Computed properties of SnW3S7Te (P3m1)

This crystal was built from NbW3S7Te (P3m1; itself made from WS2 by substitution) by replacing Nb by Sn.

How was it computed?
We optimised the atoms and lattice with plane-wave r2SCAN+D3(BJ) in our DFT code, keeping the symmetry. We then ran the hybrid HSE06+D3(BJ) (VASP) on the result. For comparison we relaxed it with rVV10 (our DFT code).

Computing times, on virtual CPUs of a shared AMD EPYC server
Method | k-points | One run
r2SCAN+D3(BJ) (our DFT code) | 11×11×1 | 96 s on 1 CPU
r2SCAN+D3(BJ) (VASP) | 11×11×1 | not given
rVV10 (our DFT code) | 11×11×1 | 68 s on 1 CPU
r2SCAN (VASP) | 11×11×1 | not given
SCAN+rVV10 (VASP) | 11×11×1 | not given
HSE06+D3(BJ) (VASP) | 10×10×1 | not given
HSE06+D3(BJ) (our DFT code) | 10×10×1 | 2.5 min on 4 CPUs
One run is the wall time to compute the 12-atom cell from scratch, at fixed geometry with those k-points, plus any analysis of its bands, orbitals and charges, which differs between methods. HSE06+D3(BJ) (VASP) takes its exact exchange from every second k-point along each axis.

The HSE06+D3(BJ) k-mesh misses a band edge, which was reached by a step of 0.23 eV along the r2SCAN+D3(BJ) bands. Spin-orbit coupling is left out of the properties listed below, though the crystal holds Te and W. The formation energy's elemental references include the S8 molecule.

Where are the atoms?
Trigonal, P3m1 (No. 156), with a = 3.310 Å, c = 25.095 Å
S 1b (1/3, 2/3, 0.3152), 1c (2/3, 1/3, 0.0720), 1b (1/3, 2/3, 0.4360), 1c (2/3, 1/3, 0.1928), 1b (1/3, 2/3, 0.8055), 1c (2/3, 1/3, 0.5564), 1c (2/3, 1/3, 0.6869)
Sn 1b (1/3, 2/3, 0.6218)
Te 1b (1/3, 2/3, 0.9408)
W 1b (1/3, 2/3, 0.1324), 1c (2/3, 1/3, 0.3756), 1c (2/3, 1/3, 0.8646)

Sn has 6 S at 2.51 to 2.52 Å.

What does the calculation predict?
Property | r2SCAN+D3(BJ) | HSE06+D3(BJ) | rVV10
Band gap (eV) | 0.07 | 0.42 | 0.02
Formation energy (eV/atom) | −0.609 | n/a | −0.519
Volume per atom (Å³) | 19.84 | n/a | 20.56